Relaxed structures: Co

In pure Co, a fraction x of the Co atoms was replaced by Pd. Every composition used one cell of 8 atoms, and the atoms and the lattice relaxed.

Co5Pd3 (Amm2), spin-polarized, relaxed in r2SCAN (VASP):
{"group": "Amm2", "cell": {"a": 4.193, "b": 5.241, "c": 9.135}, "sites": [["Co", "2a", 0, 0, 0.8436], ["Co", "4d", 0, 0.2445, 0.0753], ["Co", "4e", 0.5, 0.2387, 0.9197], ["Pd", "2a", 0, 0, 0.3363], ["Pd", "2b", 0.5, 0, 0.164], ["Pd", "2b", 0.5, 0, 0.666]]}

CoPd (Pmma), spin-polarized, relaxed in PBEsol (VASP):
{"group": "Pmma", "cell": {"a": 4.22, "b": 2.641, "c": 4.548}, "sites": [["Co", "2e", 0.25, 0, 0.8414], ["Pd", "2f", 0.25, 0.5, 0.3247]]}

CoPd (Pmma), spin-polarized, relaxed in r2SCAN (VASP):
{"group": "Pmma", "cell": {"a": 4.27, "b": 2.651, "c": 4.654}, "sites": [["Co", "2f", 0.25, 0.5, 0.8439], ["Pd", "2e", 0.25, 0, 0.3263]]}

Pd (P63/mmc), relaxed in PBEsol (VASP):
{"group": "P6_3/mmc", "cell": {"a": 2.719, "c": 4.559}, "sites": [["Pd", "2d", "1/3", "2/3", 0.75]]}
